Relaxed structures: Ti4CoCu3

In Ti4CoCu3, every Co atom was replaced by Ru, Rh or Ir. Each began in the structure of Ti4CoCu3, and the atoms and the lattice relaxed within its symmetry.

Ti4CoCu3 (P4mm), relaxed in r2SCAN-L (VASP):
{"group": "P4mm", "cell": {"a": 4.321, "c": 5.996}, "sites": [["Co", "1a", 0, 0, 0.8668], ["Cu", "1b", 0.5, 0.5, 0.8965], ["Cu", "2c", 0, 0.5, 0.1081], ["Ti", "1a", 0, 0, 0.3576], ["Ti", "1b", 0.5, 0.5, 0.3561], ["Ti", "2c", 0, 0.5, 0.6533]]}

Ti4CoCu3 (P4mm), relaxed in LDA (SIESTA):
{"group": "P4mm", "cell": {"a": 4.233, "c": 5.844}, "sites": [["Co", "1a", 0, 0, 0.866], ["Cu", "1b", 0.5, 0.5, 0.896], ["Cu", "2c", 0, 0.5, 0.1093], ["Ti", "1a", 0, 0, 0.3567], ["Ti", "1b", 0.5, 0.5, 0.3564], ["Ti", "2c", 0, 0.5, 0.6532]]}

Ti4RuCu3 (P4mm), relaxed in PBEsol (our DFT code):
{"group": "P4mm", "cell": {"a": 4.335, "c": 5.967}, "sites": [["Cu", "1b", 0.5, 0.5, 0.8929], ["Cu", "2c", 0, 0.5, 0.1165], ["Ru", "1a", 0, 0, 0.8686], ["Ti", "1a", 0, 0, 0.3602], ["Ti", "1b", 0.5, 0.5, 0.3523], ["Ti", "2c", 0, 0.5, 0.6464]]}

Ti4RuCu3 (P4mm), relaxed in r2SCAN-L (VASP):
{"group": "P4mm", "cell": {"a": 4.369, "c": 6.085}, "sites": [["Cu", "1b", 0.5, 0.5, 0.8942], ["Cu", "2c", 0, 0.5, 0.1158], ["Ru", "1a", 0, 0, 0.868], ["Ti", "1a", 0, 0, 0.3602], ["Ti", "1b", 0.5, 0.5, 0.3528], ["Ti", "2c", 0, 0.5, 0.6466]]}

Ti4RuCu3 (P4mm), relaxed in HSE06 (our DFT code):
{"group": "P4mm", "cell": {"a": 4.303, "c": 6.247}, "sites": [["Cu", "1b", 0.5, 0.5, 0.8952], ["Cu", "2c", 0, 0.5, 0.1123], ["Ru", "1a", 0, 0, 0.8635], ["Ti", "1a", 0, 0, 0.366], ["Ti", "1b", 0.5, 0.5, 0.3565], ["Ti", "2c", 0, 0.5, 0.6472]]}

Ti4RuCu3 (P4mm), relaxed in LDA (SIESTA):
{"group": "P4mm", "cell": {"a": 4.288, "c": 5.912}, "sites": [["Cu", "1b", 0.5, 0.5, 0.8929], ["Cu", "2c", 0, 0.5, 0.1177], ["Ru", "1a", 0, 0, 0.869], ["Ti", "1a", 0, 0, 0.3597], ["Ti", "1b", 0.5, 0.5, 0.3523], ["Ti", "2c", 0, 0.5, 0.6454]]}

Ti4RhCu3 (P4mm), relaxed in r2SCAN (our DFT code):
{"group": "P4mm", "cell": {"a": 4.373, "c": 6.007}, "sites": [["Cu", "1b", 0.5, 0.5, 0.8964], ["Cu", "2c", 0, 0.5, 0.1164], ["Rh", "1a", 0, 0, 0.87], ["Ti", "1a", 0, 0, 0.3529], ["Ti", "1b", 0.5, 0.5, 0.3548], ["Ti", "2c", 0, 0.5, 0.6466]]}

Ti4RhCu3 (P4mm), relaxed in PBEsol (our DFT code):
{"group": "P4mm", "cell": {"a": 4.349, "c": 5.944}, "sites": [["Cu", "1b", 0.5, 0.5, 0.8951], ["Cu", "2c", 0, 0.5, 0.1173], ["Rh", "1a", 0, 0, 0.8702], ["Ti", "1a", 0, 0, 0.3534], ["Ti", "1b", 0.5, 0.5, 0.3555], ["Ti", "2c", 0, 0.5, 0.6456]]}

Ti4RhCu3 (P4mm), relaxed in r2SCAN-L (VASP):
{"group": "P4mm", "cell": {"a": 4.387, "c": 6.048}, "sites": [["Cu", "1b", 0.5, 0.5, 0.8959], ["Cu", "2c", 0, 0.5, 0.117], ["Rh", "1a", 0, 0, 0.8696], ["Ti", "1a", 0, 0, 0.3539], ["Ti", "1b", 0.5, 0.5, 0.356], ["Ti", "2c", 0, 0.5, 0.6453]]}

Ti4RhCu3 (P4mm), relaxed in HSE06 (our DFT code):
{"group": "P4mm", "cell": {"a": 4.356, "c": 6.096}, "sites": [["Cu", "1b", 0.5, 0.5, 0.8973], ["Cu", "2c", 0, 0.5, 0.1158], ["Rh", "1a", 0, 0, 0.8646], ["Ti", "1a", 0, 0, 0.3573], ["Ti", "1b", 0.5, 0.5, 0.3579], ["Ti", "2c", 0, 0.5, 0.6457]]}

Ti4RhCu3 (P4mm), relaxed in LDA (SIESTA):
{"group": "P4mm", "cell": {"a": 4.296, "c": 5.903}, "sites": [["Cu", "1b", 0.5, 0.5, 0.8955], ["Cu", "2c", 0, 0.5, 0.1184], ["Rh", "1a", 0, 0, 0.8701], ["Ti", "1a", 0, 0, 0.353], ["Ti", "1b", 0.5, 0.5, 0.3557], ["Ti", "2c", 0, 0.5, 0.6444]]}

Ti4IrCu3 (P4mm), relaxed in PBEsol (our DFT code):
{"group": "P4mm", "cell": {"a": 4.365, "c": 5.934}, "sites": [["Cu", "1b", 0.5, 0.5, 0.895], ["Cu", "2c", 0, 0.5, 0.1186], ["Ir", "1a", 0, 0, 0.8691], ["Ti", "1a", 0, 0, 0.3537], ["Ti", "1b", 0.5, 0.5, 0.3551], ["Ti", "2c", 0, 0.5, 0.645]]}

Ti4IrCu3 (P4mm), relaxed in r2SCAN-L (VASP):
{"group": "P4mm", "cell": {"a": 4.401, "c": 6.037}, "sites": [["Cu", "1b", 0.5, 0.5, 0.8962], ["Cu", "2c", 0, 0.5, 0.1187], ["Ir", "1a", 0, 0, 0.8674], ["Ti", "1a", 0, 0, 0.3535], ["Ti", "1b", 0.5, 0.5, 0.3556], ["Ti", "2c", 0, 0.5, 0.6449]]}

Ti4IrCu3 (P4mm), relaxed in HSE06 (our DFT code):
{"group": "P4mm", "cell": {"a": 4.374, "c": 6.07}, "sites": [["Cu", "1b", 0.5, 0.5, 0.8965], ["Cu", "2c", 0, 0.5, 0.1168], ["Ir", "1a", 0, 0, 0.8649], ["Ti", "1a", 0, 0, 0.357], ["Ti", "1b", 0.5, 0.5, 0.3566], ["Ti", "2c", 0, 0.5, 0.6458]]}

Ti4IrCu3 (P4mm), relaxed in LDA (SIESTA):
{"group": "P4mm", "cell": {"a": 4.308, "c": 5.907}, "sites": [["Cu", "1b", 0.5, 0.5, 0.8952], ["Cu", "2c", 0, 0.5, 0.1197], ["Ir", "1a", 0, 0, 0.869], ["Ti", "1a", 0, 0, 0.3534], ["Ti", "1b", 0.5, 0.5, 0.3555], ["Ti", "2c", 0, 0.5, 0.6437]]}
